RuZr5N5 (C2/m)

This crystal was derived from HfZr5N5 (C2/m) by replacing Hf by Ru.

How was it computed?
r2SCAN: meta-GGA DFT (VASP), gave the structure
PBEsol: plane-wave DFT (VASP), relaxed for itself
PET-OMAD-S: machine-learned potential, relaxed for itself
LDA: all-electron DFT (FLEUR), at the r2SCAN geometry

Computing times, on virtual CPUs of a shared Intel Xeon server
Method | k-points | One run
r2SCAN (VASP) | 7×7×5 | not given
PBEsol (VASP) | 7×7×5 | not given
LDA (FLEUR) | 7×7×5 | 8.4 min on 4 CPUs
MS-B86bl (VASP) | 7×7×5 | not given
LAK (VASP) | 7×7×5 | not given
PET-OMAD-S | n/a | 1 s on 1 CPU
One run is the wall time to compute the 11-atom cell from scratch, at fixed geometry with those k-points, plus any analysis of its bands, orbitals and charges, which differs between methods.

The density of states is a broadened average over interpolated bands, and can be 20% or more from the value at the Fermi level itself.

Where are the atoms?
data_RuZr5N5
_symmetry_space_group_name_H-M 'C2/m'
_symmetry_Int_Tables_number 12
_cell_length_a 10.063
_cell_length_b 4.618
_cell_length_c 6.418
_cell_angle_alpha 90
_cell_angle_beta 109.02
_cell_angle_gamma 90
loop_
_atom_site_label
_atom_site_fract_x
_atom_site_fract_y
_atom_site_fract_z
N1 0 0.5 0
N2 0.1688 0 0.3348
N3 0.8301 0 0.1661
Zr1 0 0 0.5
Zr2 0.6638 0 0.3255
Zr3 0.3293 0 0.1591
Ru1 0 0 0

What does the calculation predict?
Formation energy (eV/atom): r2SCAN gives −1.358, PBEsol gives −1.333, PET-OMAD-S gives −1.352
Volume per atom (Å³): r2SCAN gives 12.82, PBEsol gives 12.50, PET-OMAD-S gives 12.44
Bulk modulus (GPa): PET-OMAD-S gives 216
Density of states within 0.4 eV of E_F (states/eV per atom): r2SCAN gives 0.52, PBEsol gives 0.54, LDA gives 0.57

It has no band gap in r2SCAN, and the states at the Fermi level are mainly Zr d and Ru d.

What is known of its stability?
At 0 K, PET-OMAD-S finds it unstable, with imaginary vibration at the zone centre (down to 34i cm⁻¹).